Relaxed structures: AlPO4

Biaxial strain was applied to AlPO4 in the (010) plane. Positive strain is tensile. The atoms and the rest of the lattice relaxed, so that the only stress is the imposed one.

AlPO4 (P21), relaxed in LDA (SIESTA):
{"group": "P2_1", "cell": {"a": 4.697, "b": 7.844, "c": 4.859, "beta": 115.65}, "sites": [["Al", "2a", 0.4577, 0.9304, 0.6327], ["O", "2a", 0.1308, 0.0634, 0.5016], ["O", "2a", 0.2474, 0.523, 0.0448], ["O", "2a", 0.3661, 0.7306, 0.7156], ["O", "2a", 0.3934, 0.4173, 0.6382], ["P", "2a", 0.2185, 0.5585, 0.7236]]}

AlPO4 (P21), -3% biaxial strain in the (010) plane, relaxed in PBE (Quantum ESPRESSO):
{"group": "P2_1", "cell": {"a": 4.934, "b": 8.517, "c": 5.007, "beta": 119.48}, "sites": [["Al", "2a", 0.4184, 0.9304, 0.671], ["O", "2a", 0.0874, 0.0443, 0.5801], ["O", "2a", 0.2805, 0.5045, 0.9813], ["O", "2a", 0.3543, 0.7314, 0.6984], ["O", "2a", 0.4664, 0.4533, 0.6069], ["P", "2a", 0.2542, 0.5593, 0.6757]]}

AlPO4 (P21), -3% biaxial strain in the (010) plane, relaxed in LDA (SIESTA):
{"group": "P2_1", "cell": {"a": 4.56, "b": 7.947, "c": 4.709, "beta": 115.59}, "sites": [["Al", "2a", 0.4641, 0.9274, 0.6442], ["O", "2a", 0.1388, 0.0655, 0.5345], ["O", "2a", 0.2152, 0.5212, 0.0392], ["O", "2a", 0.3709, 0.7297, 0.7258], ["O", "2a", 0.406, 0.4195, 0.652], ["P", "2a", 0.2117, 0.56, 0.7187]]}

AlPO4 (P21), -1.5% biaxial strain in the (010) plane, relaxed in PBE (Quantum ESPRESSO):
{"group": "P2_1", "cell": {"a": 5.01, "b": 8.498, "c": 5.085, "beta": 119.48}, "sites": [["Al", "2a", 0.4151, 0.9317, 0.6708], ["O", "2a", 0.0831, 0.043, 0.5691], ["O", "2a", 0.2961, 0.5033, 0.9798], ["O", "2a", 0.3516, 0.7318, 0.6938], ["O", "2a", 0.4593, 0.4548, 0.5939], ["P", "2a", 0.2568, 0.5587, 0.6739]]}

AlPO4 (P21), -1.5% biaxial strain in the (010) plane, relaxed in LDA (SIESTA):
{"group": "P2_1", "cell": {"a": 4.63, "b": 7.879, "c": 4.782, "beta": 115.59}, "sites": [["Al", "2a", 0.4604, 0.9289, 0.6359], ["O", "2a", 0.134, 0.0645, 0.5157], ["O", "2a", 0.2324, 0.5231, 0.0448], ["O", "2a", 0.37, 0.7299, 0.721], ["O", "2a", 0.3999, 0.4176, 0.6475], ["P", "2a", 0.216, 0.5593, 0.7233]]}

AlPO4 (P21), +1.5% biaxial strain in the (010) plane, relaxed in PBE (Quantum ESPRESSO):
{"group": "P2_1", "cell": {"a": 5.163, "b": 8.485, "c": 5.239, "beta": 119.48}, "sites": [["Al", "2a", 0.4055, 0.934, 0.6704], ["O", "2a", 0.0712, 0.0389, 0.5429], ["O", "2a", 0.3357, 0.5008, 0.9772], ["O", "2a", 0.3458, 0.7326, 0.6832], ["O", "2a", 0.4449, 0.4593, 0.5643], ["P", "2a", 0.2648, 0.5578, 0.6702]]}

AlPO4 (P21), +1.5% biaxial strain in the (010) plane, relaxed in LDA (SIESTA):
{"group": "P2_1", "cell": {"a": 4.771, "b": 7.802, "c": 4.927, "beta": 115.59}, "sites": [["Al", "2a", 0.4521, 0.9317, 0.624], ["O", "2a", 0.1249, 0.0611, 0.4783], ["O", "2a", 0.2707, 0.5258, 0.0514], ["O", "2a", 0.3616, 0.7308, 0.7061], ["O", "2a", 0.3865, 0.4161, 0.6319], ["P", "2a", 0.2233, 0.5579, 0.7276]]}

AlPO4 (P21), +3% biaxial strain in the (010) plane, relaxed in PBE (Quantum ESPRESSO):
{"group": "P2_1", "cell": {"a": 5.239, "b": 8.49, "c": 5.317, "beta": 119.48}, "sites": [["Al", "2a", 0.3987, 0.9351, 0.6699], ["O", "2a", 0.0628, 0.0355, 0.5251], ["O", "2a", 0.3424, 0.733, 0.677], ["O", "2a", 0.3628, 0.4995, 0.9761], ["O", "2a", 0.4359, 0.4628, 0.5455], ["P", "2a", 0.2706, 0.5574, 0.6683]]}

AlPO4 (P21), +3% biaxial strain in the (010) plane, relaxed in LDA (SIESTA):
{"group": "P2_1", "cell": {"a": 4.842, "b": 7.792, "c": 5.0, "beta": 115.59}, "sites": [["Al", "2a", 0.4467, 0.9332, 0.6207], ["O", "2a", 0.1198, 0.0585, 0.4598], ["O", "2a", 0.2932, 0.5264, 0.0515], ["O", "2a", 0.3548, 0.7312, 0.6958], ["O", "2a", 0.3791, 0.4166, 0.6197], ["P", "2a", 0.227, 0.5573, 0.7269]]}

AlPO4 (P21), +3% biaxial strain in the (010) plane, other dimensions held, relaxed in PBE (Quantum ESPRESSO):
{"group": "P2_1", "cell": {"a": 5.239, "b": 8.486, "c": 5.317, "beta": 119.48}, "sites": [["Al", "2a", 0.3999, 0.9351, 0.6706], ["O", "2a", 0.0646, 0.0362, 0.525], ["O", "2a", 0.342, 0.733, 0.6767], ["O", "2a", 0.362, 0.4991, 0.9751], ["O", "2a", 0.4329, 0.4625, 0.5433], ["P", "2a", 0.2692, 0.5574, 0.6674]]}

AlPO4 (P21), +3% biaxial strain in the (010) plane, other dimensions held, relaxed in LDA (SIESTA):
{"group": "P2_1", "cell": {"a": 4.842, "b": 7.835, "c": 5.0, "beta": 115.59}, "sites": [["Al", "2a", 0.4448, 0.9329, 0.6215], ["O", "2a", 0.1182, 0.0577, 0.4602], ["O", "2a", 0.2963, 0.5264, 0.0509], ["O", "2a", 0.3547, 0.731, 0.6944], ["O", "2a", 0.3808, 0.4178, 0.6186], ["P", "2a", 0.2287, 0.5575, 0.726]]}
